Relaxed structures: K2NbCl6

Films of K2NbCl6 were cut with (0001) or (10-10) faces. Each has the bulk's composition, and bare surfaces. Indices refer to the conventional cell of the ordered crystal (P-3m1). The in-plane lattice was held at the bulk's, and all atoms relaxed.

K2NbCl6 (P-3m1), relaxed in r2SCAN (our DFT code):
{"group": "P-3m1", "cell": {"a": 6.924, "c": 5.796}, "sites": [["Cl", "6i", 0.1657, 0.3315, 0.7636], ["K", "2d", "1/3", "2/3", 0.2416], ["Nb", "1a", 0, 0, 0]]}

K2NbCl6 (P-3m1), relaxed in PBEsol (VASP):
{"group": "P-3m1", "cell": {"a": 6.836, "c": 5.74}, "sites": [["Cl", "6i", 0.1664, 0.3328, 0.7623], ["K", "2d", "1/3", "2/3", 0.2366], ["Nb", "1a", 0, 0, 0]]}

K2NbCl6 (P-3m1), relaxed in r2SCAN+SOC (our DFT code):
{"group": "P-3m1", "cell": {"a": 6.928, "c": 5.796}, "sites": [["Cl", "6i", 0.1657, 0.3314, 0.7636], ["K", "2d", "1/3", "2/3", 0.2413], ["Nb", "1a", 0, 0, 0]]}

K2NbCl6 (P-3m1), relaxed in LDA (SIESTA):
{"group": "P-3m1", "cell": {"a": 6.662, "c": 5.486}, "sites": [["Cl", "6i", 0.1698, 0.3396, 0.7531], ["K", "2d", "1/3", "2/3", 0.241], ["Nb", "1a", 0, 0, 0]]}

The (0001) surface of K2NbCl6 (P-3m1), 11.3 Å film, relaxed in r2SCAN (our DFT code):
18
Lattice="6.9248 0 0 -3.4624 5.9971 0 0 0 21.5052" pbc="T T F"
Cl 1.71 0.987 6.453
Cl 5.215 0.987 6.453
Cl 3.462 4.023 6.453
K 0 3.998 6.688
Nb 0 0 7.826
Cl 0 1.981 9.224
K 3.462 1.999 9.226
Cl -1.746 5.006 9.224
Cl 1.746 5.006 9.224
Cl 1.716 0.991 12.281
Cl 5.209 0.991 12.281
K 0 3.998 12.279
Cl 3.462 4.016 12.281
Nb 0 0 13.68
K 3.462 1.999 14.817
Cl 0 1.974 15.052
Cl -1.752 5.01 15.052
Cl 1.752 5.01 15.052

The (0001) surface of K2NbCl6 (P-3m1), 11.3 Å film, relaxed in PBEsol (VASP):
18
Lattice="6.8359 0 0 -3.418 5.9201 0 0 0 21.5052" pbc="T T F"
Cl 1.697 0.98 6.469
Cl 5.139 0.98 6.469
Cl 3.418 3.961 6.469
K 0 3.947 6.706
Nb 0 0 7.838
Cl 0 1.963 9.229
K 3.418 1.973 9.184
Cl -1.718 4.939 9.229
Cl 1.718 4.939 9.229
Cl 1.7 0.981 12.276
Cl 5.136 0.981 12.276
K 0 3.947 12.322
Cl 3.418 3.957 12.276
Nb 0 0 13.667
K 3.418 1.973 14.799
Cl 0 1.96 15.036
Cl -1.721 4.94 15.036
Cl 1.721 4.94 15.036

The (0001) surface of K2NbCl6 (P-3m1), 11.3 Å film, relaxed in r2SCAN+SOC (our DFT code):
18
Lattice="6.9309 0 0 -3.4655 6.0024 0 0 0 21.5052" pbc="T T F"
Cl 1.71 0.987 6.453
Cl 5.221 0.987 6.453
Cl 3.465 4.028 6.453
K 0 4.002 6.692
Nb 0 0 7.825
Cl 0 1.982 9.224
K 3.465 2.001 9.224
Cl -1.749 5.011 9.224
Cl 1.749 5.011 9.224
Cl 1.717 0.991 12.281
Cl 5.214 0.991 12.281
K 0 4.002 12.281
Cl 3.465 4.02 12.281
Nb 0 0 13.68
K 3.465 2.001 14.813
Cl 0 1.975 15.053
Cl -1.755 5.015 15.053
Cl 1.755 5.015 15.053

The (0001) surface of K2NbCl6 (P-3m1), 11.3 Å film, relaxed in LDA (SIESTA):
18
Lattice="6.6616 0 0 -3.3308 5.7691 0 0 0 21.5052" pbc="T T F"
Cl 1.689 0.975 6.629
Cl 4.972 0.975 6.629
Cl 3.331 3.819 6.629
K 0 3.846 6.872
Nb 0 0 7.989
K 3.331 1.923 9.294
Cl 0 1.952 9.368
Cl -1.64 4.793 9.368
Cl 1.64 4.793 9.368
Cl 1.69 0.976 12.138
Cl 4.971 0.976 12.138
Cl 3.331 3.817 12.138
K 0 3.846 12.211
Nb 0 0 13.516
K 3.331 1.923 14.633
Cl 0 1.951 14.876
Cl -1.642 4.794 14.876
Cl 1.642 4.794 14.876

The (10-10) surface of K2NbCl6 (P-3m1), 11.9 Å film, relaxed in r2SCAN (our DFT code):
18
Lattice="6.9248 0 0 0 5.7993 0 0 0 22.9766" pbc="T T F"
Cl 3.462 1.421 6.532
K 0 1.561 6.972
Cl 1.695 4.475 7.449
Cl 5.23 4.475 7.449
Nb 3.462 5.782 8.439
Cl 1.759 1.339 9.55
Cl 5.165 1.339 9.55
Cl 3.462 4.366 10.392
K 0 4.431 10.52
K 3.462 1.368 12.456
Cl 0 1.433 12.584
Cl 1.703 4.46 13.426
Cl 5.222 4.46 13.426
Nb 0 0.017 14.538
Cl 1.767 1.325 15.528
Cl 5.157 1.325 15.528
K 3.462 4.239 16.005
Cl 0 4.378 16.444

The (10-10) surface of K2NbCl6 (P-3m1), 11.9 Å film, relaxed in PBEsol (VASP):
18
Lattice="6.8359 0 0 0 5.7401 0 0 0 22.9766" pbc="T T F"
Cl 3.418 1.426 6.57
K 0 1.529 7.001
Cl 1.668 4.436 7.483
Cl 5.167 4.436 7.483
Nb 3.418 5.737 8.469
Cl 1.733 1.347 9.568
Cl 5.103 1.347 9.568
Cl 3.418 4.326 10.408
K 0 4.416 10.523
K 3.418 1.325 12.454
Cl 0 1.414 12.569
Cl 1.685 4.393 13.409
Cl 5.15 4.393 13.409
Nb 0 0.003 14.508
Cl 1.75 1.304 15.494
Cl 5.086 1.304 15.494
K 3.418 4.211 15.976
Cl 0 4.314 16.407

The (10-10) surface of K2NbCl6 (P-3m1), 11.9 Å film, relaxed in r2SCAN+SOC (our DFT code):
18
Lattice="6.9309 0 0 0 5.7973 0 0 0 22.9766" pbc="T T F"
Cl 3.465 1.401 6.526
K 0 1.545 6.973
Cl 1.698 4.454 7.447
Cl 5.233 4.454 7.447
Nb 3.465 5.761 8.434
Cl 1.764 1.323 9.546
Cl 5.167 1.323 9.546
Cl 3.465 4.349 10.394
K 0 4.427 10.533
K 3.465 1.37 12.443
Cl 0 1.449 12.582
Cl 1.702 4.474 13.43
Cl 5.229 4.474 13.43
Nb 0 0.036 14.543
Cl 1.767 1.343 15.529
Cl 5.163 1.343 15.529
K 3.465 4.252 16.004
Cl 0 4.396 16.451

The (10-10) surface of K2NbCl6 (P-3m1), 11.9 Å film, relaxed in LDA (SIESTA):
18
Lattice="6.6616 0 0 0 5.486 0 0 0 22.9766" pbc="T T F"
Cl 3.331 1.388 6.672
K 0 1.394 7.095
Cl 1.596 4.154 7.586
Cl 5.065 4.154 7.586
Nb 3.331 5.459 8.567
Cl 1.653 1.314 9.646
Cl 5.008 1.314 9.646
Cl 3.331 4.067 10.495
K 0 4.163 10.526
K 3.331 1.323 12.45
Cl 0 1.419 12.482
Cl 1.677 4.172 13.33
Cl 4.984 4.172 13.33
Nb 0 0.027 14.41
Cl 1.734 1.332 15.391
Cl 4.927 1.332 15.391
K 3.331 4.092 15.882
Cl 0 4.098 16.304
